Relaxed structures: HfSe

One point defect at a time was put into HfSe: Se vacancy; Hf vacancy. The perfect cell has 36 atoms. Its lattice was held, and the atoms relaxed.

HfSe (P63/mmc), relaxed in r2SCAN:
{"group": "P6_3/mmc", "cell": {"a": 3.451, "c": 7.445}, "sites": [["Hf", "2a", 0, 0, 0], ["Se", "2d", "1/3", "2/3", 0.75]]}

A neutral Se vacancy in HfSe (P63/mmc), 36-atom cell, relaxed in r2SCAN:
{"group": "R3m", "cell": {"a": 10.354, "c": 22.336}, "sites": [["Hf", "9b", 0.0999, 0.55, 0.8905], ["Hf", "9b", 0.1017, 0.5508, 0.3888], ["Hf", "9b", 0.1051, 0.2101, 0.888], ["Hf", "9b", 0.1051, 0.2103, 0.0571], ["Hf", "9b", 0.1097, 0.2193, 0.3868], ["Hf", "9b", 0.1103, 0.2207, 0.5556], ["Se", "3a", 0, 0, 0.3021], ["Se", "3a", 0, 0, 0.642], ["Se", "9b", 0.2213, 0.4427, 0.4694], ["Se", "9b", 0.2218, 0.4436, 0.8104], ["Se", "9b", 0.222, 0.4439, 0.1368], ["Se", "18c", 0.0014, 0.3262, 0.9722]]}

A neutral Se vacancy in HfSe (P63/mmc), 36-atom cell, relaxed in PBEsol:
{"group": "R3m", "cell": {"a": 10.237, "c": 22.204}, "sites": [["Hf", "9b", 0.1068, 0.2137, 0.0567], ["Hf", "9b", 0.107, 0.214, 0.8883], ["Hf", "9b", 0.107, 0.5535, 0.8903], ["Hf", "9b", 0.1074, 0.5537, 0.3886], ["Hf", "9b", 0.1107, 0.5554, 0.222], ["Hf", "9b", 0.111, 0.2219, 0.3875], ["Se", "3a", 0, 0, 0.3045], ["Se", "3a", 0, 0, 0.6396], ["Se", "9b", 0.2216, 0.4431, 0.8085], ["Se", "9b", 0.2216, 0.4433, 0.1375], ["Se", "9b", 0.2218, 0.4436, 0.4706], ["Se", "18c", 0.0012, 0.3273, 0.9722]]}

A neutral Hf vacancy in HfSe (P63/mmc), 36-atom cell, relaxed in r2SCAN:
{"group": "R-3m", "cell": {"a": 10.354, "c": 22.336}, "sites": [["Hf", "3b", 0, 0, 0.5], ["Hf", "6c", 0, 0, 0.1622], ["Hf", "6c", 0, 0, 0.3337], ["Hf", "18f", 0, 0.3451, 0], ["Hf", "18g", 0, 0.3444, 0.5], ["Se", "18h", 0.1095, 0.2191, 0.2477], ["Se", "18h", 0.1097, 0.5548, 0.2485], ["Se", "18h", 0.1103, 0.2206, 0.9216]]}

A neutral Hf vacancy in HfSe (P63/mmc), 36-atom cell, relaxed in PBEsol:
{"group": "R-3m", "cell": {"a": 10.237, "c": 22.204}, "sites": [["Hf", "3b", 0, 0, 0.5], ["Hf", "6c", 0, 0, 0.1637], ["Hf", "6c", 0, 0, 0.3337], ["Hf", "18f", 0, 0.3409, 0], ["Hf", "18g", 0, 0.3409, 0.5], ["Se", "18h", 0.1093, 0.2185, 0.9204], ["Se", "18h", 0.1099, 0.5549, 0.2492], ["Se", "18h", 0.11, 0.22, 0.2486]]}
